Relaxed structures: AgCu2Sn

Films of AgCu2Sn with (001) faces were cut to different thicknesses. Each has the bulk's composition, and bare surfaces. Indices refer to the conventional cell of the ordered crystal (Cmcm). On the hexagonal axes of the simpler crystal in which Cu and Ag aren't told apart, (001) is of the type {0001}. The in-plane lattice was held at the bulk's, and all atoms relaxed.

The (001) surface of AgCu2Sn (Cmcm), 11.0 Å film, relaxed in PBEsol:
20
Lattice="5.5978 -0.0003 0 -2.5675 4.9743 0 0 0 21.7797" pbc="T T F"
Sn 0.15 3.319 6.298
Ag 4.372 0.747 6.459
Cu 1.488 0.894 6.561
Cu 2.919 3.242 6.561
Cu 0.108 1.745 8.65
Sn 2.871 1.661 8.703
Cu 1.529 4.078 8.65
Ag -1.371 4.245 8.689
Ag 4.442 0.704 10.89
Cu 1.474 0.871 10.89
Sn 0.184 3.298 10.89
Cu 2.933 3.265 10.89
Cu 0.108 1.745 13.129
Sn 2.871 1.661 13.077
Cu 1.529 4.078 13.129
Ag -1.371 4.245 13.091
Cu 1.488 0.894 15.219
Cu 2.919 3.242 15.219
Ag 4.372 0.747 15.321
Sn 0.15 3.319 15.482
